Relaxed structures: Mg4Zn3O7

The Mg and Zn atoms of Mg4Zn3O7 were arranged in different patterns on the sites that they share. All patterns used one cell of 14 atoms with 7 of these sites, and the atoms and the lattice relaxed.

Mg4Zn3O7 (R-3m), R-3m order with 43% unlike pairs, relaxed in PBE (VASP):
{"group": "R-3m", "cell": {"a": 3.036, "c": 51.812}, "sites": [["Mg", "6c", 0, 0, 0.2144], ["Mg", "6c", 0, 0, 0.3569], ["O", "3a", 0, 0, 0], ["O", "6c", 0, 0, 0.142], ["O", "6c", 0, 0, 0.2867], ["O", "6c", 0, 0, 0.4293], ["Zn", "3b", 0, 0, 0.5], ["Zn", "6c", 0, 0, 0.0713]]}

Mg4Zn3O7 (R-3m), R-3m order with 29% unlike pairs, relaxed in PBE (VASP):
{"group": "R-3m", "cell": {"a": 3.033, "c": 51.913}, "sites": [["Mg", "6c", 0, 0, 0.2857], ["Mg", "6c", 0, 0, 0.4281], ["O", "3b", 0, 0, 0.5], ["O", "6c", 0, 0, 0.0712], ["O", "6c", 0, 0, 0.2157], ["O", "6c", 0, 0, 0.358], ["Zn", "3a", 0, 0, 0], ["Zn", "6c", 0, 0, 0.1423]]}

Mg4Zn3O7 (R-3m), R-3m order with 14% unlike pairs, relaxed in PBE (VASP):
{"group": "R-3m", "cell": {"a": 3.031, "c": 52.015}, "sites": [["Mg", "6c", 0, 0, 0.1432], ["Mg", "6c", 0, 0, 0.4295], ["O", "3b", 0, 0, 0.5], ["O", "6c", 0, 0, 0.0732], ["O", "6c", 0, 0, 0.2137], ["O", "6c", 0, 0, 0.3577], ["Zn", "3a", 0, 0, 0], ["Zn", "6c", 0, 0, 0.2847]]}
